Relaxed structures from a DFT study of SiGe (F-43m) with C on 6.25% of the Ge sites (1.5×10²¹ cm⁻³); ordered alloy, periodic array of neutral dopants, at the undoped r2SCAN lattice

They can include metastable forms, forms that only their symmetry keeps from distorting, and reference structures, such as a clean host or a free molecule. Many lattices were held, and may come from another functional.

A doped cell (Ge15Si16C), relaxed in r2SCAN on the undoped crystal's lattice:
{"group": "I-43m", "cell": {"a": 11.094}, "sites": [["C", "2a", 0, 0, 0], ["Ge", "6b", 0, 0, 0.5], ["Ge", "24g", 0.001, 0.2438, 0.7562], ["Si", "8c", 0.1058, 0.1058, 0.1058], ["Si", "24g", 0.1251, 0.3718, 0.3718]]}
